Relaxed structures: TiVO4

In TiVO4, a fraction x of the V atoms was replaced by Nb. Every composition used one cell of 12 atoms with 2 of these sites, and the atoms and the lattice relaxed.

TiVO4 (P21), spin-polarized, relaxed in PBEsol (VASP):
{"group": "P2_1", "cell": {"a": 5.294, "b": 5.295, "c": 5.389, "beta": 119.38}, "sites": [["O", "2a", 0.0386, 0.7467, 0.0744], ["O", "2a", 0.045, 0.5019, 0.5916], ["O", "2a", 0.4562, 0.4986, 0.4141], ["O", "2a", 0.4657, 0.7537, 0.929], ["Ti", "2a", 0.2533, 0.7503, 0.4982], ["V", "2a", 0.249, 0.4988, 0.9949]]}

Ti2NbVO8 (C222), spin-polarized, relaxed in PBEsol (VASP):
{"group": "C222", "cell": {"a": 5.404, "b": 9.549, "c": 5.406}, "sites": [["Nb", "2c", 0, 0.5, 0.5], ["O", "4g", 0, 0.2082, 0], ["O", "4h", 0, 0.2899, 0.5], ["O", "8l", 0.2497, 0.0416, 0.2482], ["Ti", "4k", 0.25, 0.25, 0.2403], ["V", "2a", 0, 0, 0]]}

Ti2NbVO8 (C222), spin-polarized, relaxed in WC (SIESTA):
{"group": "C222", "cell": {"a": 5.415, "b": 9.547, "c": 5.419}, "sites": [["Nb", "2c", 0, 0.5, 0.5], ["O", "4g", 0, 0.2092, 0], ["O", "4h", 0, 0.2891, 0.5], ["O", "8l", 0.2495, 0.0418, 0.2479], ["Ti", "4k", 0.25, 0.25, 0.24], ["V", "2a", 0, 0, 0]]}
